Relaxed structures: La3Ag

Hydrostatic pressure was applied to La3Ag. The atoms and the lattice relaxed at each pressure.

La3Ag (P63/mmc), at 1 GPa, relaxed in PBEsol (VASP):
{"group": "P6_3/mmc", "cell": {"a": 7.104, "c": 5.161}, "sites": [["Ag", "2d", "1/3", "2/3", 0.75], ["La", "6h", 0.1772, 0.3544, 0.25]]}

La3Ag (P63/mmc), at 2 GPa, relaxed in PBEsol (VASP):
{"group": "P6_3/mmc", "cell": {"a": 7.056, "c": 5.126}, "sites": [["Ag", "2d", "1/3", "2/3", 0.75], ["La", "6h", 0.1769, 0.3538, 0.25]]}

La3Ag (P63/mmc), at 3 GPa, relaxed in PBEsol (VASP):
{"group": "P6_3/mmc", "cell": {"a": 7.012, "c": 5.093}, "sites": [["Ag", "2d", "1/3", "2/3", 0.75], ["La", "6h", 0.1766, 0.3532, 0.25]]}
